Relaxed structures: InAl4As4Sb

Biaxial strain was applied to InAl4As4Sb in the (001) plane. Positive strain is tensile. Indices refer to the conventional cell of the ordered crystal (I-4m2). The atoms and the rest of the lattice relaxed, so that the only stress is the imposed one.

InAl4As4Sb (I-4m2), relaxed in HSE06 (VASP):
{"group": "I-4m2", "cell": {"a": 4.141, "c": 29.303}, "sites": [["Al", "4e", 0, 0, 0.1008], ["Al", "4e", 0, 0, 0.305], ["As", "4f", 0, 0.5, 0.1479], ["As", "4f", 0, 0.5, 0.5546], ["In", "2b", 0, 0, 0.5], ["Sb", "2d", 0, 0.5, 0.75]]}

InAl4As4Sb (I-4m2), +0.8% biaxial strain in the (001) plane, relaxed in HSE06 (VASP):
{"group": "I-4m2", "cell": {"a": 4.174, "c": 29.071}, "sites": [["Al", "4e", 0, 0, 0.1008], ["Al", "4e", 0, 0, 0.305], ["As", "4f", 0, 0.5, 0.1478], ["As", "4f", 0, 0.5, 0.5547], ["In", "2b", 0, 0, 0.5], ["Sb", "2d", 0, 0.5, 0.75]]}

InAl4As4Sb (I-4m2), +0.8% biaxial strain in the (001) plane, relaxed in PBEsol (VASP):
{"group": "I-4m2", "cell": {"a": 4.177, "c": 29.006}, "sites": [["Al", "4e", 0, 0, 0.1007], ["Al", "4e", 0, 0, 0.3052], ["As", "4f", 0, 0.5, 0.1476], ["As", "4f", 0, 0.5, 0.5546], ["In", "2b", 0, 0, 0.5], ["Sb", "2d", 0, 0.5, 0.75]]}

InAl4As4Sb (I-4m2), +0.8% biaxial strain in the (001) plane, relaxed in r2SCAN (VASP):
{"group": "I-4m2", "cell": {"a": 4.177, "c": 29.08}, "sites": [["Al", "4e", 0, 0, 0.1008], ["Al", "4e", 0, 0, 0.3052], ["As", "4f", 0, 0.5, 0.1477], ["As", "4f", 0, 0.5, 0.5548], ["In", "2b", 0, 0, 0.5], ["Sb", "2d", 0, 0.5, 0.75]]}

InAl4As4Sb (I-4m2), +1.6% biaxial strain in the (001) plane, relaxed in HSE06 (VASP):
{"group": "I-4m2", "cell": {"a": 4.207, "c": 28.834}, "sites": [["Al", "4e", 0, 0, 0.1008], ["Al", "4e", 0, 0, 0.3051], ["As", "4f", 0, 0.5, 0.1477], ["As", "4f", 0, 0.5, 0.5547], ["In", "2b", 0, 0, 0.5], ["Sb", "2d", 0, 0.5, 0.75]]}

InAl4As4Sb (I-4m2), +1.6% biaxial strain in the (001) plane, relaxed in PBEsol (VASP):
{"group": "I-4m2", "cell": {"a": 4.211, "c": 28.75}, "sites": [["Al", "4e", 0, 0, 0.1006], ["Al", "4e", 0, 0, 0.3052], ["As", "4f", 0, 0.5, 0.1475], ["As", "4f", 0, 0.5, 0.5546], ["In", "2b", 0, 0, 0.5], ["Sb", "2d", 0, 0.5, 0.75]]}

InAl4As4Sb (I-4m2), +1.6% biaxial strain in the (001) plane, relaxed in r2SCAN (VASP):
{"group": "I-4m2", "cell": {"a": 4.21, "c": 28.841}, "sites": [["Al", "4e", 0, 0, 0.1007], ["Al", "4e", 0, 0, 0.3052], ["As", "4f", 0, 0.5, 0.1476], ["As", "4f", 0, 0.5, 0.5548], ["In", "2b", 0, 0, 0.5], ["Sb", "2d", 0, 0.5, 0.75]]}

InAl4As4Sb (I-4m2), +2.4% biaxial strain in the (001) plane, relaxed in HSE06 (VASP):
{"group": "I-4m2", "cell": {"a": 4.24, "c": 28.593}, "sites": [["Al", "4e", 0, 0, 0.1008], ["Al", "4e", 0, 0, 0.3051], ["As", "4f", 0, 0.5, 0.1477], ["As", "4f", 0, 0.5, 0.5547], ["In", "2b", 0, 0, 0.5], ["Sb", "2d", 0, 0.5, 0.75]]}

InAl4As4Sb (I-4m2), +2.4% biaxial strain in the (001) plane, relaxed in PBEsol (VASP):
{"group": "I-4m2", "cell": {"a": 4.244, "c": 28.489}, "sites": [["Al", "4e", 0, 0, 0.1006], ["Al", "4e", 0, 0, 0.3053], ["As", "4f", 0, 0.5, 0.1475], ["As", "4f", 0, 0.5, 0.5547], ["In", "2b", 0, 0, 0.5], ["Sb", "2d", 0, 0.5, 0.75]]}

InAl4As4Sb (I-4m2), +2.4% biaxial strain in the (001) plane, relaxed in r2SCAN (VASP):
{"group": "I-4m2", "cell": {"a": 4.244, "c": 28.598}, "sites": [["Al", "4e", 0, 0, 0.1007], ["Al", "4e", 0, 0, 0.3053], ["As", "4f", 0, 0.5, 0.1475], ["As", "4f", 0, 0.5, 0.5549], ["In", "2b", 0, 0, 0.5], ["Sb", "2d", 0, 0.5, 0.75]]}

InAl4As4Sb (I-4m2), +2.4% biaxial strain in the (001) plane, other dimensions held, relaxed in HSE06 (VASP):
{"group": "I-4m2", "cell": {"a": 4.24, "c": 29.303}, "sites": [["Al", "4e", 0, 0, 0.1008], ["Al", "4e", 0, 0, 0.3049], ["As", "4f", 0, 0.5, 0.1478], ["As", "4f", 0, 0.5, 0.5546], ["In", "2b", 0, 0, 0.5], ["Sb", "2d", 0, 0.5, 0.75]]}

InAl4As4Sb (I-4m2), +2.4% biaxial strain in the (001) plane, other dimensions held, relaxed in PBEsol (VASP):
{"group": "I-4m2", "cell": {"a": 4.244, "c": 29.256}, "sites": [["Al", "4e", 0, 0, 0.1007], ["Al", "4e", 0, 0, 0.3051], ["As", "4f", 0, 0.5, 0.1476], ["As", "4f", 0, 0.5, 0.5545], ["In", "2b", 0, 0, 0.5], ["Sb", "2d", 0, 0.5, 0.75]]}

InAl4As4Sb (I-4m2), +2.4% biaxial strain in the (001) plane, other dimensions held, relaxed in r2SCAN (VASP):
{"group": "I-4m2", "cell": {"a": 4.244, "c": 29.315}, "sites": [["Al", "4e", 0, 0, 0.1007], ["Al", "4e", 0, 0, 0.3051], ["As", "4f", 0, 0.5, 0.1477], ["As", "4f", 0, 0.5, 0.5547], ["In", "2b", 0, 0, 0.5], ["Sb", "2d", 0, 0.5, 0.75]]}
